Relaxed structures: Mg5S4Te

In Mg5S4Te, every Mg atom was replaced by Cu or Cd. Each began in the structure of Mg5S4Te, and the atoms and the lattice relaxed within its symmetry.

Mg5S4Te (R3m), relaxed in HSE06 (our DFT code):
{"group": "R3m", "cell": {"a": 4.113, "c": 50.451}, "sites": [["Mg", "3a", 0, 0, 0.2702], ["Mg", "3a", 0, 0, 0.4601], ["Mg", "3a", 0, 0, 0.73], ["Mg", "3a", 0, 0, 0.8735], ["Mg", "3a", 0, 0, 0.9998], ["S", "3a", 0, 0, 0.0484], ["S", "3a", 0, 0, 0.3186], ["S", "3a", 0, 0, 0.7787], ["S", "3a", 0, 0, 0.9221], ["Te", "3a", 0, 0, 0.5154]]}

Mg5S4Te (R3m), relaxed in LDA (SIESTA):
{"group": "R3m", "cell": {"a": 4.099, "c": 50.046}, "sites": [["Mg", "3a", 0, 0, 0.2702], ["Mg", "3a", 0, 0, 0.46], ["Mg", "3a", 0, 0, 0.7298], ["Mg", "3a", 0, 0, 0.8735], ["Mg", "3a", 0, 0, 0.9996], ["S", "3a", 0, 0, 0.0485], ["S", "3a", 0, 0, 0.3188], ["S", "3a", 0, 0, 0.7787], ["S", "3a", 0, 0, 0.9224], ["Te", "3a", 0, 0, 0.5153]]}

Cu5S4Te (R3m), relaxed in PBEsol (our DFT code):
{"group": "R3m", "cell": {"a": 3.652, "c": 46.92}, "sites": [["Cu", "3a", 0, 0, 0.0011], ["Cu", "3a", 0, 0, 0.271], ["Cu", "3a", 0, 0, 0.4585], ["Cu", "3a", 0, 0, 0.7302], ["Cu", "3a", 0, 0, 0.8759], ["S", "3a", 0, 0, 0.0485], ["S", "3a", 0, 0, 0.3188], ["S", "3a", 0, 0, 0.7777], ["S", "3a", 0, 0, 0.922], ["Te", "3a", 0, 0, 0.5129]]}

Cu5S4Te (R3m), relaxed in HSE06 (our DFT code):
{"group": "R3m", "cell": {"a": 3.661, "c": 48.419}, "sites": [["Cu", "3a", 0, 0, 0.1235], ["Cu", "3a", 0, 0, 0.2696], ["Cu", "3a", 0, 0, 0.5415], ["Cu", "3a", 0, 0, 0.7284], ["Cu", "3a", 0, 0, 0.9986], ["S", "3a", 0, 0, 0.0781], ["S", "3a", 0, 0, 0.223], ["S", "3a", 0, 0, 0.6811], ["S", "3a", 0, 0, 0.952], ["Te", "3a", 0, 0, 0.4875]]}

Cd5S4Te (R3m), relaxed in HSE06 (our DFT code):
{"group": "R3m", "cell": {"a": 4.253, "c": 52.229}, "sites": [["Cd", "3a", 0, 0, 0.2695], ["Cd", "3a", 0, 0, 0.4612], ["Cd", "3a", 0, 0, 0.7305], ["Cd", "3a", 0, 0, 0.8726], ["Cd", "3a", 0, 0, 0.9999], ["S", "3a", 0, 0, 0.0488], ["S", "3a", 0, 0, 0.3183], ["S", "3a", 0, 0, 0.7794], ["S", "3a", 0, 0, 0.9211], ["Te", "3a", 0, 0, 0.5155]]}

Cd5S4Te (R3m), relaxed in LDA (SIESTA):
{"group": "R3m", "cell": {"a": 4.169, "c": 51.298}, "sites": [["Cd", "3a", 0, 0, 0.2696], ["Cd", "3a", 0, 0, 0.4608], ["Cd", "3a", 0, 0, 0.7303], ["Cd", "3a", 0, 0, 0.8731], ["Cd", "3a", 0, 0, 0.9999], ["S", "3a", 0, 0, 0.0488], ["S", "3a", 0, 0, 0.3184], ["S", "3a", 0, 0, 0.7792], ["S", "3a", 0, 0, 0.9214], ["Te", "3a", 0, 0, 0.5152]]}
